Computed properties of PbSiBi2 (R3m)

This crystal was modelled from PbGeSb2 (R3m; itself made from AlSb by substitution) by replacing Ge by Si, then replacing Sb by Bi.

The geometry is from PBEsol (GPAW, 550 eV cutoff) under symmetry constraints.

Computing times, on virtual CPUs of a shared server
Method | k-points | One run
PBEsol (GPAW) | 10×10×10 | 3.1 min on 8 CPUs
revTPSS (VASP) | 10×10×10 | not given
One run is the wall time to compute the 4-atom cell from scratch, at fixed geometry with those k-points, plus any analysis of its bands, orbitals and charges, which differs between methods.

A machine-learned potential finds that this structure, once disturbed, distorts and gains at least 100 meV per atom. The density of states is a broadened average over interpolated bands, and can be 20% or more from the value at the Fermi level itself. The Fermi velocity is from interpolated bands, which at times puts it 10 to 20% too low.

The crystal is trigonal (R3m). Its primitive cell in JSON:
{"lattice_angstrom": [[-4.8924, 0.0, 0.0], [2.4462, -4.2369, 0.0], [2.4462, 1.4123, 6.5241]], "species": ["Si", "Bi", "Bi", "Pb"], "fractional": [[0.9414, 0.4707, 0.4122], [0.223, 0.6115, 0.8345], [0.3243, 0.1622, 0.4865], [0.0112, 0.0056, 0.0168]]}

In PBEsol it is unstable against its elements.

Property | PBEsol
Formation energy (eV/atom) | 0.379
Volume per atom (Å³) | 33.81
Density of states at E_F (states/eV per atom) | 0.42
Mean Fermi velocity (10⁵ m/s) | 5.9

It has no band gap in PBEsol. The machine-learned potential PET-OMAD-S has no result, as its cell changes shape by over a third as it relaxes.